Relaxed structures: TiWC

In TiWC, every W atom was replaced by Cr or Mo. Each began in the structure of TiWC, and the atoms and the lattice relaxed within its symmetry.

TiWC (P3m1), relaxed in PBE (GPAW):
{"group": "P3m1", "cell": {"a": 3.008, "c": 4.834}, "sites": [["C", "1a", 0, 0, 0.002], ["Ti", "1b", "1/3", "2/3", 0.2522], ["W", "1c", "2/3", "1/3", 0.7459]]}

TiWC (P3m1), relaxed in optB88-vdW (VASP):
{"group": "P3m1", "cell": {"a": 3.008, "c": 4.821}, "sites": [["C", "1a", 0, 0, 0.0029], ["Ti", "1b", "1/3", "2/3", 0.2537], ["W", "1c", "2/3", "1/3", 0.7434]]}

TiCrC (P3m1), spin-polarized, relaxed in optB88-vdW (VASP):
{"group": "P3m1", "cell": {"a": 2.92, "c": 4.562}, "sites": [["C", "1a", 0, 0, 0.9845], ["Cr", "1c", "2/3", "1/3", 0.7531], ["Ti", "1b", "1/3", "2/3", 0.2624]]}

TiMoC (P3m1), relaxed in PBE (GPAW):
{"group": "P3m1", "cell": {"a": 3.014, "c": 4.82}, "sites": [["C", "1a", 0, 0, 0.0012], ["Mo", "1c", "2/3", "1/3", 0.748], ["Ti", "1b", "1/3", "2/3", 0.2508]]}

TiMoC (P3m1), relaxed in optB88-vdW (VASP):
{"group": "P3m1", "cell": {"a": 3.014, "c": 4.807}, "sites": [["C", "1a", 0, 0, 0.0017], ["Mo", "1c", "2/3", "1/3", 0.7458], ["Ti", "1b", "1/3", "2/3", 0.2525]]}

TiCrC (P3m1), held on the lattice of TiWC, spin-polarized, relaxed in PBE (GPAW):
{"group": "P3m1", "cell": {"a": 3.008, "c": 4.834}, "sites": [["C", "1a", 0, 0, 0.9834], ["Cr", "1c", "2/3", "1/3", 0.7706], ["Ti", "1b", "1/3", "2/3", 0.246]]}

TiCrC (P3m1), held on the lattice of TiWC, spin-polarized, relaxed in optB88-vdW (VASP):
{"group": "P3m1", "cell": {"a": 3.008, "c": 4.822}, "sites": [["C", "1a", 0, 0, 0.9841], ["Cr", "1c", "2/3", "1/3", 0.7673], ["Ti", "1b", "1/3", "2/3", 0.2486]]}
